Crystal record: BaCr2F8 (I422)

The starting structure is that of CaCu2F8 (I422), with Cu replaced by Cr, and Ca replaced by Ba.

VASP relaxed the atoms and the lattice in PBE+U, with PBE PAW potentials (F, Cr_pv, Ba_sv_GW), a 520 eV cutoff, Gaussian smearing of 0.05 eV, U = 3.7 eV on Cr d and 6×6×6 k-points along the computed cell's own vectors. r2SCAN was run once at that geometry, with no U, from the same starting spins. Its potential for Cr has the 3p shell in the core. The spins are collinear and spin–orbit coupling is left out, so no moment has an orbital part. An atom's moment is the part within a sphere round it, so the atoms' moments needn't add up to the cell's. In a test, such moments on V to Ni lay typically 0.2 to 0.4 μB from measured ordered moments. In a test, a search of spin orders like the one below ended with antiparallel spins for three in four known antiferromagnets, and with parallel ones for seven in eight ferromagnets.

Computing times, on virtual CPUs of a shared server
Method | k-points | Work | Runs | Total CPU time
PBE+U (VASP) | 6×6×6 | 1 cell of 11 atoms, relaxed | 6 | 2.7 h
r2SCAN (VASP) | 6×6×6 | 1 cell of 11 atoms, fixed geometry | 1 | 61 min
A total includes any relaxation, mostly from another method's geometry, and further runs for band edges, spin states, other properties or references, whose cells and meshes can differ.

A machine-learned potential finds that the relaxed structure, once disturbed, distorts and gains about 220 meV per atom or more. The atoms moved far, or the cell changed much in shape, as it relaxed. So its bonds may not be those of the starting structure. The PBE+U formation energy is against the pure elements, each relaxed by the same method but with no U on Cr. It includes the fitted corrections of Wang et al. (2021) that the Materials Project uses: −0.462 eV for each F and −1.999 eV for each Cr. In a test on known compounds, such values lay typically 0.05 eV per atom from measured enthalpies, and over 0.18 in one case of ten. It doesn't show whether the crystal is stable against other compounds.

The crystal is tetragonal, I422 (No. 97), with a = 5.210 Å, c = 12.487 Å. These and the sites are of the conventional cell, and the computed one has 11 atoms.

Element | Site | Position | Spin moment in PBE+U (μB) | Spin moment in r2SCAN (μB)
F | 16k | 0.2981, 0.2003, 0.1521 | −0.01 | 0.00
Cr | 4d | 0, 1/2, 1/4 | 2.95 | 2.90
Ba | 2a | 0, 0, 0 | 0.00 | 0.00

Property | Method and value
Net spin moment of the 11-atom cell | PBE+U gives 6.00 μB, r2SCAN gives 6.00 μB
Formation energy | PBE+U gives −3.143 eV/atom
Volume | PBE+U gives 15.40 Å³ per atom

In PBE+U the state given has parallel spins, and a gap at the computed k-points. Its spins started with sizes of 4 μB on Cr. The crystal was first relaxed from a start with parallel spins, and two other patterns of signs were then tried at that geometry. The first state is the one given. The nearest other had antiparallel spins that cancel, and lay within 1 meV per atom of Cr of it, above or below. So small a difference leaves the true order open. The relaxation kept the symmetry of the atoms and their starting spins. Any distortions of under 0.02 Å were then averaged out.